Gd3AsO7 (C2221)

The starting structure is Materials Project mp-767398.

Method
VASP relaxed the atoms and the lattice in PBE+U, with PBE PAW potentials (O, As, Gd), a 520 eV cutoff, Gaussian smearing of 0.05 eV, U = 6 eV on Gd f and 4×4×3 k-points along the computed cell's own vectors. The spins are collinear and spin–orbit coupling is left out, so no moment has an orbital part. An atom's moment is the part within a sphere round it, so the atoms' moments needn't add up to the cell's. In a test, a search of spin orders like the one below ended with antiparallel spins for three in four known antiferromagnets, and with parallel ones for seven in eight ferromagnets.

Computing times, on virtual CPUs of a shared server
Method | k-points | Work | Runs | Total CPU time
PBE+U (VASP) | 4×4×3 | 1 cell of 22 atoms, relaxed | 7 | 15 h
A total includes any relaxation, mostly from another method's geometry, and further runs for band edges, spin states, other properties or references, whose cells and meshes can differ.

The PBE+U formation energy is against the pure elements, each relaxed by the same method. It includes the fitted corrections of Wang et al. (2021) that the Materials Project uses: −0.687 eV for each O. In a test on known compounds, such values lay typically 0.05 eV per atom from measured enthalpies, and over 0.18 in one case of ten. It doesn't show whether the crystal is stable against other compounds.

Results
Net spin moment of the 22-atom cell: PBE+U gives 0.00 μB
Formation energy: PBE+U gives −3.250 eV/atom
Volume: PBE+U gives 13.33 Å³ per atom

In PBE+U the state given has antiparallel spins that cancel, and a gap at the computed k-points. Its spins started with sizes of 7 μB on Gd. The crystal was first relaxed from a start with parallel spins, and two other patterns of signs were then tried at that geometry. The lower lay 1 meV per atom of Gd below the first state, so it was relaxed in its turn and is the one given. The first had parallel spins, with a net moment of 42.00 μB for this cell. So small a difference leaves the true order open. The relaxation kept the symmetry of the atoms and their starting spins. Any distortions of under 0.02 Å were then averaged out.

Structure
The crystal is orthorhombic (C2221). Its 22-atom cell in fractional coordinates:
a, b, c = 6.456, 6.456, 7.453 Å; α, β, γ = 90°, 90°, 109.24°
O 0.9423 0.0577 0.75
O 0.6358 0.3642 0.75
O 0.2973 0.0539 0.531
O 0.9461 0.7027 0.969
O 0.6296 0.3704 0.25
O 0.9319 0.6944 0.5258
O 0.3056 0.0681 0.9742
O 0.0681 0.3056 0.0258
O 0.6944 0.9319 0.4742
O 0.3704 0.6296 0.75
O 0.7027 0.9461 0.031
O 0.0539 0.2973 0.469
O 0.3642 0.6358 0.25
O 0.0577 0.9423 0.25
As 0.0005 0.0005 0.5
As 0.9995 0.9995 0
Gd 0.4647 0.0019 0.2534
Gd 0.9981 0.5353 0.2466
Gd 0.4806 0.4806 0
Gd 0.5194 0.5194 0.5
Gd 0.5353 0.9981 0.7534
Gd 0.0019 0.4647 0.7466

Spin moments in μB, in the same order of atoms:
PBE+U: 0.00 0.00 0.00 0.00 0.00 −0.01 0.01 0.01 −0.01 0.00 0.00 0.00 0.00 0.00 0.00 0.00 6.84 −6.84 −6.84 6.84 −6.84 6.84